Relaxed structures: Sn2AlTaO6

In Sn2AlTaO6, every Al atom was replaced by Sc or In. Each began in the structure of Sn2AlTaO6, and the atoms and the lattice relaxed within its symmetry.

Sn2ScTaO6 (P4/mmm), held on the lattice of Sn2AlTaO6, relaxed in PBE (Quantum ESPRESSO):
{"group": "P4/mmm", "cell": {"a": 3.963, "c": 7.864}, "sites": [["O", "2e", 0, 0.5, 0.5], ["O", "2f", 0, 0.5, 0], ["O", "2h", 0.5, 0.5, 0.2554], ["Sc", "1c", 0.5, 0.5, 0], ["Sn", "2g", 0, 0, 0.2181], ["Ta", "1d", 0.5, 0.5, 0.5]]}
